Orthorhombic PtIrNi2Al4 from first principles

PtIrNi2Al4 was modelled from RuIrNi2Al4 (Pmm2; itself made from NiAl by substitution) by replacing Ru by Pt.

The geometry is from r2SCAN (VASP, 500 eV cutoff) under symmetry constraints. Values from the machine-learned potential MACE-MPA-0 follow a separate relaxation.

Computing times, on virtual CPUs of a shared Intel Xeon server
Method | k-points | One run
r2SCAN (VASP) | 12×9×5 | not given
r2SCAN (GPAW) | 12×9×5 | 3.7 min on 8 CPUs
TPSS (VASP) | 12×9×5 | not given
MACE-MPA-0 | n/a | under 1 s on 1 CPU
One run is the wall time to compute the 8-atom cell from scratch, at fixed geometry with those k-points, plus any analysis of its bands, orbitals and charges, which differs between methods.

The properties listed below are for a state with no moment on Ni. The density of states is a broadened average over interpolated bands, and can be 20% or more from the value at the Fermi level itself.

data_PtIrNi2Al4
_symmetry_space_group_name_H-M 'Pmm2'
_symmetry_Int_Tables_number 25
_cell_length_a 2.933
_cell_length_b 4.2
_cell_length_c 8.368
_cell_angle_alpha 90
_cell_angle_beta 90
_cell_angle_gamma 90
loop_
_atom_site_label
_atom_site_fract_x
_atom_site_fract_y
_atom_site_fract_z
Al1 0.5 0 0.7362
Al2 0.5 0.5 0.5098
Al3 0.5 0 0.2642
Al4 0.5 0.5 0.9906
Ni1 0 0.5 0.7502
Ni2 0 0 0.4988
Pt1 0 0 0.9984
Ir1 0 0.5 0.252

Property | r2SCAN | MACE-MPA-0
Formation energy (eV/atom) | −0.848 | −0.786
Volume per atom (Å³) | 12.88 | 13.16
Bulk modulus (GPa) | n/a | 194
Density of states at E_F (states/eV per atom) | 0.33 | n/a

It has no band gap in r2SCAN.

At 0 K, MACE-MPA-0 finds no imaginary vibration in a supercell of 64 atoms.